Relaxed structures: TlIO3

One point defect at a time was put into TlIO3: I vacancy; Tl vacancy; I-on-Tl antisite. The perfect cell has 45 atoms. Its lattice was held, and the atoms relaxed.

TlIO3 (R3m), relaxed in r2SCAN:
{"group": "R3m", "cell": {"a": 6.31, "c": 8.068}, "sites": [["I", "3a", 0, 0, 0.4937], ["O", "9b", 0.1859, 0.3719, 0.2653], ["Tl", "3a", 0, 0, 0.0042]]}

TlIO3 (R3m), relaxed in PBEsol:
{"group": "R3m", "cell": {"a": 6.212, "c": 7.92}, "sites": [["I", "3a", 0, 0, 0.5083], ["O", "9b", 0.0319, 0.516, 0.0657], ["Tl", "3a", 0, 0, 0.0009]]}

TlIO3 (R3m), relaxed in r2SCAN+rVV10:
{"group": "R3m", "cell": {"a": 6.256, "c": 7.863}, "sites": [["I", "3a", 0, 0, 0.5075], ["O", "9b", 0.0369, 0.5184, 0.0648], ["Tl", "3a", 0, 0, 0.0043]]}

A neutral I vacancy in TlIO3 (R3m), 45-atom cell, spin-polarized, relaxed in r2SCAN:
44
Lattice="-3.1549 -5.4644 8.0682 -6.3097 0 -8.0682 3.1549 -5.4644 -8.0682" pbc="T T T"
Tl -3.151 -5.587 -15.814
O -5.093 -4.295 -10.84
O -4.558 -8.402 -8.551
O 0.198 -5.259 -8.619
O -4.97 -2.848 -8.489
Tl -3.292 -5.363 -7.988
I -6.355 -7.258 -6.801
I -0.023 -7.309 -6.786
I -3.12 -1.798 -6.789
O -4.927 -6.389 -6.083
O -1.439 -6.515 -5.96
O -3.126 -3.457 -6.041
O 1.34 -6.538 -5.868
O -4.509 -1.033 -5.914
O -6.329 -8.785 -5.825
Tl -6.309 -3.523 -5.375
Tl -3.218 -9.141 -5.299
Tl 0.195 -3.763 -5.154
I -3.194 -5.454 -4.107
O -1.513 -10.147 -3.29
O -3.297 -7.067 -3.289
O -1.769 -4.702 -3.252
O -4.546 -4.542 -3.314
O -8.165 -4.493 -3.225
O 0.033 -1.547 -3.183
Tl -6.407 -7.61 -2.951
O -4.135 -9.661 -2.865
Tl 0.204 -7.054 -2.946
O -6.338 -2.51 -2.873
Tl -3.035 -1.892 -2.777
I -3.208 -9.177 -1.41
I 0.045 -3.668 -1.395
I -6.328 -3.56 -1.423
O -1.714 -8.235 -1.123
O -6.345 -5.326 -1.139
O -4.86 -3.003 -0.567
O -1.477 -2.853 -0.552
O -4.451 -8.288 -0.49
O -0.067 -5.276 -0.549
Tl -3.04 -5.374 -0.055
O -1.414 -6.397 2.09
O -3.214 -3.477 2.075
O -4.891 -6.49 2.156
I -3.183 -5.409 4.019

A neutral I vacancy in TlIO3 (R3m), 45-atom cell, spin-polarized, relaxed in PBEsol:
44
Lattice="-3.1061 -5.3798 7.9198 -6.2121 0 -7.9198 3.1061 -5.3798 -7.9198" pbc="T T T"
Tl -3.096 -5.47 -15.542
O -5.026 -4.211 -10.622
O -4.552 -8.241 -8.467
O 0.212 -5.19 -8.481
O -4.888 -2.748 -8.275
Tl -3.172 -5.333 -7.906
I -0.041 -7.212 -6.71
I -6.27 -7.116 -6.694
I -3.007 -1.807 -6.664
O -4.808 -6.287 -5.95
O -1.481 -6.392 -5.889
O -2.999 -3.475 -5.894
O -6.245 -8.68 -5.751
O 1.306 -6.414 -5.767
O -4.38 -1.034 -5.75
Tl -3.223 -9.028 -5.3
Tl -6.199 -3.416 -5.344
Tl 0.195 -3.721 -5.114
I -3.149 -5.42 -4.024
O -1.475 -9.858 -3.186
O -3.225 -7.075 -3.225
O -4.544 -4.541 -3.221
O -7.923 -4.363 -3.159
O -1.737 -4.646 -3.141
O 0.032 -1.492 -3.035
O -4.103 -9.609 -2.875
Tl -6.258 -7.553 -2.876
Tl 0.245 -6.897 -2.877
O -6.182 -2.395 -2.87
Tl -3.15 -1.829 -2.737
I -3.102 -9.021 -1.474
I -6.271 -3.553 -1.474
I 0.013 -3.57 -1.337
O -1.637 -8.064 -0.982
O -6.288 -5.308 -1.011
O -4.41 -8.151 -0.574
O -4.81 -2.971 -0.569
O -0.097 -5.192 -0.481
O -1.529 -2.743 -0.475
Tl -3.054 -5.32 -0.069
O -4.704 -6.395 2.119
O -1.426 -6.274 2.107
O -3.185 -3.458 2.056
I -3.105 -5.284 3.979

A neutral I vacancy in TlIO3 (R3m), 45-atom cell, spin-polarized, relaxed in r2SCAN+rVV10:
44
Lattice="-3.1278 -5.4175 7.8627 -6.2556 0 -7.8627 3.1278 -5.4175 -7.8627" pbc="T T T"
O -5.054 -4.257 -10.598
O -4.525 -8.291 -8.378
O 0.223 -5.201 -8.413
O -4.905 -2.81 -8.26
Tl -3.229 -5.351 -7.869
Tl -6.241 -0.103 -7.632
I -6.313 -7.212 -6.637
I -0.027 -7.232 -6.633
I -3.07 -1.794 -6.6
O -4.864 -6.381 -5.911
O -3.075 -3.455 -5.852
O -1.444 -6.425 -5.809
O -6.288 -8.762 -5.694
O 1.328 -6.441 -5.717
O -4.454 -1.039 -5.708
Tl -3.228 -9.075 -5.281
Tl -6.256 -3.471 -5.344
Tl 0.184 -3.742 -5.115
I -3.193 -5.451 -3.98
O -1.479 -9.942 -3.161
O -3.261 -7.087 -3.184
O -4.585 -4.595 -3.183
O -1.805 -4.677 -3.093
O -8.035 -4.398 -3.098
O 0.018 -1.465 -2.981
O -4.115 -9.646 -2.85
Tl -6.319 -7.559 -2.869
Tl 0.225 -6.981 -2.881
O -6.227 -2.444 -2.854
Tl -3.108 -1.844 -2.749
I -3.144 -9.083 -1.441
I -6.286 -3.559 -1.445
I 0.039 -3.623 -1.358
O -1.682 -8.127 -1.012
O -6.327 -5.306 -1.02
O -4.826 -3.004 -0.56
O -4.424 -8.224 -0.531
O -0.058 -5.225 -0.5
O -1.462 -2.808 -0.479
Tl -3.049 -5.347 -0.076
O -1.406 -6.363 2.101
O -3.183 -3.432 2.061
O -4.813 -6.442 2.154
I -3.136 -5.316 3.966

A neutral Tl vacancy in TlIO3 (R3m), 45-atom cell, relaxed in r2SCAN:
{"group": "R3", "cell": {"a": 10.929, "c": 24.205}, "sites": [["I", "3a", 0, 0, 0.1671], ["I", "3a", 0, 0, 0.4963], ["I", "3a", 0, 0, 0.8292], ["I", "9b", 0.0068, 0.3371, 0.7195], ["I", "9b", 0.0192, 0.6801, 0.6122], ["O", "9b", 0.0006, 0.8513, 0.2004], ["O", "9b", 0.0013, 0.8539, 0.5317], ["O", "9b", 0.0173, 0.5015, 0.3015], ["O", "9b", 0.0183, 0.1924, 0.7508], ["O", "9b", 0.0669, 0.5655, 0.6504], ["O", "9b", 0.1249, 0.787, 0.3217], ["O", "9b", 0.1273, 0.4405, 0.1032], ["O", "9b", 0.1584, 0.1341, 0.8638], ["O", "9b", 0.1766, 0.4829, 0.7442], ["Tl", "3a", 0, 0, 0.0086], ["Tl", "3a", 0, 0, 0.6652], ["Tl", "9b", 0.0015, 0.6638, 0.1119], ["Tl", "9b", 0.0093, 0.3373, 0.2162]]}

A neutral Tl vacancy in TlIO3 (R3m), 45-atom cell, relaxed in PBEsol:
{"group": "R3", "cell": {"a": 10.76, "c": 23.76}, "sites": [["I", "3a", 0, 0, 0.1631], ["I", "3a", 0, 0, 0.4964], ["I", "3a", 0, 0, 0.8293], ["I", "9b", 0, 0.6663, 0.2763], ["I", "9b", 0.0037, 0.3343, 0.7206], ["O", "9b", 0.0001, 0.8496, 0.5331], ["O", "9b", 0.0011, 0.5097, 0.3073], ["O", "9b", 0.0051, 0.85, 0.1979], ["O", "9b", 0.0092, 0.5235, 0.6474], ["O", "9b", 0.0151, 0.1841, 0.7522], ["O", "9b", 0.1322, 0.4644, 0.1004], ["O", "9b", 0.1541, 0.811, 0.3132], ["O", "9b", 0.155, 0.1476, 0.8651], ["O", "9b", 0.1657, 0.4867, 0.7511], ["Tl", "3a", 0, 0, 0.6655], ["Tl", "3a", 0, 0, 0.9984], ["Tl", "9b", 0.0045, 0.6671, 0.1114], ["Tl", "9b", 0.0052, 0.3377, 0.2226]]}

A neutral Tl vacancy in TlIO3 (R3m), 45-atom cell, relaxed in r2SCAN+rVV10:
{"group": "R3", "cell": {"a": 10.835, "c": 23.588}, "sites": [["I", "3a", 0, 0, 0.167], ["I", "3a", 0, 0, 0.4957], ["I", "3a", 0, 0, 0.8292], ["I", "9b", 0.0058, 0.337, 0.7186], ["I", "9b", 0.0163, 0.6783, 0.6109], ["O", "9b", 0.0002, 0.8501, 0.2016], ["O", "9b", 0.0006, 0.8527, 0.5326], ["O", "9b", 0.0161, 0.1915, 0.7522], ["O", "9b", 0.018, 0.5038, 0.3027], ["O", "9b", 0.0631, 0.5617, 0.6503], ["O", "9b", 0.1269, 0.792, 0.3215], ["O", "9b", 0.1313, 0.444, 0.1028], ["O", "9b", 0.1588, 0.1354, 0.8652], ["O", "9b", 0.176, 0.4839, 0.745], ["Tl", "3a", 0, 0, 0.0065], ["Tl", "3a", 0, 0, 0.6632], ["Tl", "9b", 0.0009, 0.6633, 0.1097], ["Tl", "9b", 0.0073, 0.335, 0.2158]]}

A neutral I-on-Tl antisite in TlIO3 (R3m), 45-atom cell, spin-polarized, relaxed in r2SCAN:
{"group": "R3", "cell": {"a": 10.929, "c": 24.205}, "sites": [["I", "3a", 0, 0, 0.1616], ["I", "3a", 0, 0, 0.3259], ["I", "3a", 0, 0, 0.4983], ["I", "3a", 0, 0, 0.832], ["I", "9b", 0.0005, 0.6712, 0.2755], ["I", "9b", 0.0008, 0.3417, 0.3891], ["O", "9b", 0.0005, 0.5243, 0.3104], ["O", "9b", 0.004, 0.5178, 0.9767], ["O", "9b", 0.0096, 0.8561, 0.1957], ["O", "9b", 0.0181, 0.1854, 0.7523], ["O", "9b", 0.1227, 0.4537, 0.1025], ["O", "9b", 0.1471, 0.1465, 0.5337], ["O", "9b", 0.1499, 0.1456, 0.8669], ["O", "9b", 0.153, 0.8095, 0.9786], ["O", "9b", 0.1675, 0.4809, 0.7504], ["Tl", "3a", 0, 0, 0.6671], ["Tl", "3a", 0, 0, 0.999], ["Tl", "9b", 0.001, 0.3285, 0.5549], ["Tl", "9b", 0.0032, 0.6684, 0.1125]]}

A neutral I-on-Tl antisite in TlIO3 (R3m), 45-atom cell, spin-polarized, relaxed in PBEsol:
{"group": "R3", "cell": {"a": 10.76, "c": 23.76}, "sites": [["I", "3a", 0, 0, 0.1617], ["I", "3a", 0, 0, 0.326], ["I", "3a", 0, 0, 0.4976], ["I", "3a", 0, 0, 0.8311], ["I", "9b", 0, 0.67, 0.2746], ["I", "9b", 0.0008, 0.3401, 0.388], ["O", "9b", 0.0008, 0.52, 0.3109], ["O", "9b", 0.0047, 0.5162, 0.978], ["O", "9b", 0.0071, 0.851, 0.197], ["O", "9b", 0.015, 0.1818, 0.7533], ["O", "9b", 0.1291, 0.4612, 0.1015], ["O", "9b", 0.1508, 0.1494, 0.5345], ["O", "9b", 0.1528, 0.1494, 0.8675], ["O", "9b", 0.1549, 0.8148, 0.9789], ["O", "9b", 0.1673, 0.4843, 0.7519], ["Tl", "3a", 0, 0, 0.6657], ["Tl", "3a", 0, 0, 0.9979], ["Tl", "9b", 0.0001, 0.3293, 0.5538], ["Tl", "9b", 0.0034, 0.6681, 0.1107]]}

A neutral I-on-Tl antisite in TlIO3 (R3m), 45-atom cell, spin-polarized, relaxed in r2SCAN+rVV10:
{"group": "R3", "cell": {"a": 10.835, "c": 23.588}, "sites": [["I", "3a", 0, 0, 0.1618], ["I", "3a", 0, 0, 0.3273], ["I", "3a", 0, 0, 0.4974], ["I", "3a", 0, 0, 0.8316], ["I", "9b", 0.0008, 0.3414, 0.3881], ["I", "9b", 0.0014, 0.6708, 0.275], ["O", "9b", 0, 0.8523, 0.5342], ["O", "9b", 0.0102, 0.8552, 0.197], ["O", "9b", 0.0177, 0.1849, 0.7532], ["O", "9b", 0.1245, 0.457, 0.1023], ["O", "9b", 0.1455, 0.8108, 0.6444], ["O", "9b", 0.1504, 0.1469, 0.8678], ["O", "9b", 0.1526, 0.8179, 0.3109], ["O", "9b", 0.1532, 0.8074, 0.9802], ["O", "9b", 0.1665, 0.4822, 0.7515], ["Tl", "3a", 0, 0, 0.6642], ["Tl", "3a", 0, 0, 0.997], ["Tl", "9b", 0.0005, 0.3299, 0.5529], ["Tl", "9b", 0.0031, 0.6681, 0.1098]]}
